Relaxed structures: AgBC4N4

In AgBC4N4, every B atom was replaced by Al, Ga or In. Each began in the structure of AgBC4N4, and the atoms and the lattice relaxed within its symmetry.

AgBC4N4 (P-43m), relaxed in vdW-DF3-opt2 (Quantum ESPRESSO):
{"group": "P-43m", "cell": {"a": 5.719}, "sites": [["Ag", "1a", 0, 0, 0], ["B", "1b", 0.5, 0.5, 0.5], ["C", "4e", 0.3404, 0.3404, 0.3404], ["N", "4e", 0.223, 0.223, 0.223]]}

AgAlC4N4 (P-43m), relaxed in r2SCAN (our DFT code):
{"group": "P-43m", "cell": {"a": 6.18}, "sites": [["Ag", "1a", 0, 0, 0], ["Al", "1b", 0.5, 0.5, 0.5], ["C", "4e", 0.3167, 0.3167, 0.3167], ["N", "4e", 0.209, 0.209, 0.209]]}

AgAlC4N4 (P-43m), relaxed in PBEsol (our DFT code):
{"group": "P-43m", "cell": {"a": 6.128}, "sites": [["Ag", "1a", 0, 0, 0], ["Al", "1b", 0.5, 0.5, 0.5], ["C", "4e", 0.315, 0.315, 0.315], ["N", "4e", 0.2056, 0.2056, 0.2056]]}

AgAlC4N4 (P-43m), relaxed in WC (Quantum ESPRESSO):
{"group": "P-43m", "cell": {"a": 6.14}, "sites": [["Ag", "1a", 0, 0, 0], ["Al", "1b", 0.5, 0.5, 0.5], ["C", "4e", 0.3156, 0.3156, 0.3156], ["N", "4e", 0.2059, 0.2059, 0.2059]]}

AgAlC4N4 (P-43m), relaxed in vdW-DF3-opt2 (Quantum ESPRESSO):
{"group": "P-43m", "cell": {"a": 6.158}, "sites": [["Ag", "1a", 0, 0, 0], ["Al", "1b", 0.5, 0.5, 0.5], ["C", "4e", 0.3162, 0.3162, 0.3162], ["N", "4e", 0.2069, 0.2069, 0.2069]]}

AgGaC4N4 (P-43m), relaxed in r2SCAN (our DFT code):
{"group": "P-43m", "cell": {"a": 6.173}, "sites": [["Ag", "1a", 0, 0, 0], ["C", "4e", 0.3173, 0.3173, 0.3173], ["Ga", "1b", 0.5, 0.5, 0.5], ["N", "4e", 0.2095, 0.2095, 0.2095]]}

AgGaC4N4 (P-43m), relaxed in PBEsol (our DFT code):
{"group": "P-43m", "cell": {"a": 6.115}, "sites": [["Ag", "1a", 0, 0, 0], ["C", "4e", 0.3159, 0.3159, 0.3159], ["Ga", "1b", 0.5, 0.5, 0.5], ["N", "4e", 0.2064, 0.2064, 0.2064]]}

AgGaC4N4 (P-43m), relaxed in WC (Quantum ESPRESSO):
{"group": "P-43m", "cell": {"a": 6.129}, "sites": [["Ag", "1a", 0, 0, 0], ["C", "4e", 0.3163, 0.3163, 0.3163], ["Ga", "1b", 0.5, 0.5, 0.5], ["N", "4e", 0.2065, 0.2065, 0.2065]]}

AgGaC4N4 (P-43m), relaxed in vdW-DF3-opt2 (Quantum ESPRESSO):
{"group": "P-43m", "cell": {"a": 6.15}, "sites": [["Ag", "1a", 0, 0, 0], ["C", "4e", 0.3167, 0.3167, 0.3167], ["Ga", "1b", 0.5, 0.5, 0.5], ["N", "4e", 0.2074, 0.2074, 0.2074]]}

AgInC4N4 (P-43m), relaxed in PBEsol (our DFT code):
{"group": "P-43m", "cell": {"a": 6.336}, "sites": [["Ag", "1a", 0, 0, 0], ["C", "4e", 0.305, 0.305, 0.305], ["In", "1b", 0.5, 0.5, 0.5], ["N", "4e", 0.1992, 0.1992, 0.1992]]}

AgInC4N4 (P-43m), relaxed in WC (Quantum ESPRESSO):
{"group": "P-43m", "cell": {"a": 6.347}, "sites": [["Ag", "1a", 0, 0, 0], ["C", "4e", 0.3055, 0.3055, 0.3055], ["In", "1b", 0.5, 0.5, 0.5], ["N", "4e", 0.1994, 0.1994, 0.1994]]}

AgInC4N4 (P-43m), relaxed in vdW-DF3-opt2 (Quantum ESPRESSO):
{"group": "P-43m", "cell": {"a": 6.376}, "sites": [["Ag", "1a", 0, 0, 0], ["C", "4e", 0.3058, 0.3058, 0.3058], ["In", "1b", 0.5, 0.5, 0.5], ["N", "4e", 0.2002, 0.2002, 0.2002]]}

AgInC4N4 (P-43m), relaxed in r2SCAN+D3(BJ)-ATM (our DFT code):
{"group": "P-43m", "cell": {"a": 6.383}, "sites": [["Ag", "1a", 0, 0, 0], ["C", "4e", 0.3058, 0.3058, 0.3058], ["In", "1b", 0.5, 0.5, 0.5], ["N", "4e", 0.2015, 0.2015, 0.2015]]}
